Crystal record: SrNiSiN (P4/nmm)

The starting structure is a calculated one from the Alexandria database (agm005209284).

The geometry is from r2SCAN (our DFT code, 500 eV cutoff) under symmetry constraints. Single-point runs followed with the hybrid HSE06 (our DFT code). Values from PBEsol (our DFT code) and the machine-learned potential SevenNet-0 follow a separate relaxation.

Computing times, on virtual CPUs of a shared Intel Xeon server
Method | k-points | One run
r2SCAN (our DFT code) | 10×10×4 | 82 s on 1 CPU
r2SCAN (VASP) | 10×10×4 | not given
PBEsol (our DFT code) | 10×10×4 | 39 s on 1 CPU
v2-sregTM (VASP) | 10×10×4 | not given
r2SCAN (our DFT code, second run) | 10×10×4 | 52 s on 1 CPU
HSE06 (our DFT code) | 10×10×4 | 76 s on 6 CPUs
SevenNet-0 | n/a | under 1 s on 1 CPU
PBEsol+DMFT (w2dynamics) | 10×10×4 | not given
One run is the wall time to compute the 8-atom cell from scratch, at fixed geometry with those k-points, plus any analysis of its bands, orbitals and charges, which differs between methods. DMFT's k-points and times are for primitive cells, which can have fewer atoms, and one run covers its bands and all the iterations of its loop.

The properties listed below are for a state with no moment on Ni. HSE06 tends to make a metal's bands too wide and its moments too large, so a GGA is often nearer to measurement. The density of states is a broadened average over interpolated bands, and can be 20% or more from the value at the Fermi level itself.

Property | r2SCAN | HSE06 | PBEsol | SevenNet-0
Formation energy (eV/atom) | −0.908 | n/a | −0.884 | −0.703
Volume per atom (Å³) | 15.48 | n/a | 15.18 | 15.79
Bulk modulus (GPa) | n/a | n/a | 112 | 97
Density of states at E_F (states/eV per atom) | 0.36 | 0.27 | 0.35 | n/a
Shear modulus (GPa) | n/a | n/a | 54 | 33
Debye temperature from elasticity (K) | n/a | n/a | 434 | 344
Highest phonon at Γ (cm⁻¹) | n/a | n/a | 914 | 749

It has no band gap in r2SCAN. It has none in HSE06 either. Dynamical mean-field theory (PBEsol+DMFT in w2dynamics; U = 8.9 eV and J = 0.93 eV on Ni d; a static U of 6 eV on N p) describes the paramagnet at 600 K. Such results depend on U and J, and some true Mott insulators stay metals. The paramagnet is a Fermi liquid. It has a mass enhancement of 1.0 and no large unscreened d moment.

At 0 K, PBEsol finds no imaginary vibration at the zone centre.

{"space_group": "P4/nmm (No. 129, origin choice 1)", "abc_angstrom": [3.773, 3.773, 8.704], "angles": [90, 90, 90], "sites": [["N", "2c", 0, 0.5, 0.3468], ["Si", "2c", 0, 0.5, 0.1528], ["Ni", "2a", 0, 0, 0], ["Sr", "2c", 0.5, 0, 0.3527]]}